Relaxed structures: Ti7Cu3Al4

The amount of Nb in Ti7Cu3Al4 was varied, by putting it in place of one Ti atom (site 3 of 7) in cells of 28 and 14 atoms. In each cell the atoms and the lattice relaxed.

Ti7Cu3Al4 (P4mm), relaxed in LDA (Quantum ESPRESSO):
{"group": "P4mm", "cell": {"a": 2.748, "c": 26.644}, "sites": [["Al", "1a", 0, 0, 0.1463], ["Al", "1a", 0, 0, 0.5621], ["Al", "1a", 0, 0, 0.7132], ["Al", "1a", 0, 0, 0.8645], ["Cu", "1a", 0, 0, 0.0052], ["Cu", "1a", 0, 0, 0.2874], ["Cu", "1a", 0, 0, 0.4214], ["Ti", "1b", 0.5, 0.5, 0.0721], ["Ti", "1b", 0.5, 0.5, 0.2205], ["Ti", "1b", 0.5, 0.5, 0.3543], ["Ti", "1b", 0.5, 0.5, 0.4882], ["Ti", "1b", 0.5, 0.5, 0.6369], ["Ti", "1b", 0.5, 0.5, 0.7895], ["Ti", "1b", 0.5, 0.5, 0.9385]]}

Nb substituting for Ti (site 3 of 7) in Ti7Cu3Al4 (P4mm), 7.14% Nb, relaxed in r2SCAN (our DFT code):
28
Lattice="-2.8022 2.8022 0 -2.8022 -2.8022 0 2.8022 0 27.133" pbc="T T T"
Cu -2.802 0 0.128
Cu 0 0 0.128
Ti -1.401 -1.401 1.946
Ti -1.401 1.401 1.933
Al -2.802 0 3.94
Al 0 0 3.94
Ti -1.401 -1.401 5.926
Ti -1.401 1.401 5.95
Cu -2.802 0 7.74
Cu 0 0 7.74
Nb -1.401 -1.401 9.613
Ti -1.401 1.401 9.61
Cu -2.802 0 11.487
Cu 0 0 11.487
Ti -1.401 -1.401 13.297
Ti -1.401 1.401 13.27
Al -2.802 0 15.278
Al 0 0 15.278
Ti -1.401 -1.401 17.295
Ti -1.401 1.401 17.309
Al -2.802 0 19.367
Al 0 0 19.367
Ti -1.401 -1.401 21.437
Ti -1.401 1.401 21.43
Al -2.802 0 23.459
Al 0 0 23.459
Ti -1.401 -1.401 25.454
Ti -1.401 1.401 25.46

Nb substituting for Ti (site 3 of 7) in Ti7Cu3Al4 (P4mm), 7.14% Nb, relaxed in PBEsol (our DFT code):
28
Lattice="-2.7826 2.7826 0 -2.7826 -2.7826 0 2.7826 0 26.9837" pbc="T T T"
Cu -2.783 0 0.127
Cu 0 0 0.127
Ti -1.391 -1.391 1.932
Ti -1.391 1.391 1.918
Al -2.783 0 3.919
Al 0 0 3.919
Ti -1.391 -1.391 5.9
Ti -1.391 1.391 5.921
Cu -2.783 0 7.699
Cu 0 0 7.699
Nb -1.391 -1.391 9.56
Ti -1.391 1.391 9.556
Cu -2.783 0 11.422
Cu 0 0 11.422
Ti -1.391 -1.391 13.218
Ti -1.391 1.391 13.193
Al -2.783 0 15.192
Al 0 0 15.192
Ti -1.391 -1.391 17.198
Ti -1.391 1.391 17.214
Al -2.783 0 19.261
Al 0 0 19.261
Ti -1.391 -1.391 21.322
Ti -1.391 1.391 21.312
Al -2.783 0 23.331
Al 0 0 23.331
Ti -1.391 -1.391 25.317
Ti -1.391 1.391 25.325

Nb substituting for Ti (site 3 of 7) in Ti7Cu3Al4 (P4mm), 14.3% Nb, relaxed in r2SCAN (our DFT code):
14
Lattice="2.7995 0 0 0 2.7995 0 0 0 27.2573" pbc="T T T"
Cu 0 0 0.111
Ti 1.4 1.4 1.93
Al 0 0 3.931
Ti 1.4 1.4 5.932
Cu 0 0 7.733
Nb 1.4 1.4 9.66
Cu 0 0 11.589
Ti 1.4 1.4 13.383
Al 0 0 15.381
Ti 1.4 1.4 17.41
Al 0 0 19.469
Ti 1.4 1.4 21.529
Al 0 0 23.558
Ti 1.4 1.4 25.556

Nb substituting for Ti (site 3 of 7) in Ti7Cu3Al4 (P4mm), 14.3% Nb, relaxed in PBEsol (our DFT code):
14
Lattice="2.7809 0 0 0 2.7809 0 0 0 27.0971" pbc="T T T"
Cu 0 0 0.112
Ti 1.39 1.39 1.916
Al 0 0 3.909
Ti 1.39 1.39 5.902
Cu 0 0 7.692
Nb 1.39 1.39 9.602
Cu 0 0 11.514
Ti 1.39 1.39 13.299
Al 0 0 15.287
Ti 1.39 1.39 17.303
Al 0 0 19.354
Ti 1.39 1.39 21.407
Al 0 0 23.423
Ti 1.39 1.39 25.411

Nb substituting for Ti (site 3 of 7) in Ti7Cu3Al4 (P4mm), 14.3% Nb, relaxed in LDA (Quantum ESPRESSO):
14
Lattice="2.749 0 0 0 2.749 0 0 0 26.8352" pbc="T T T"
Cu 0 0 0.11
Ti 1.375 1.375 1.891
Al 0 0 3.866
Ti 1.375 1.375 5.842
Cu 0 0 7.61
Nb 1.375 1.375 9.508
Cu 0 0 11.408
Ti 1.375 1.375 13.173
Al 0 0 15.143
Ti 1.375 1.375 17.138
Al 0 0 19.17
Ti 1.375 1.375 21.203
Al 0 0 23.198
Ti 1.375 1.375 25.168

Nb substituting for Ti (site 3 of 7) in Ti7Cu3Al4 (P4mm), 14.3% Nb, relaxed in HSE06 (our DFT code):
14
Lattice="2.8077 0 0 0 2.8077 0 0 0 27.2242" pbc="T T T"
Cu 0 0 0.11
Ti 1.404 1.404 1.945
Al 0 0 3.928
Ti 1.404 1.404 5.909
Cu 0 0 7.722
Nb 1.404 1.404 9.648
Cu 0 0 11.582
Ti 1.404 1.404 13.378
Al 0 0 15.361
Ti 1.404 1.404 17.382
Al 0 0 19.444
Ti 1.404 1.404 21.51
Al 0 0 23.528
Ti 1.404 1.404 25.51
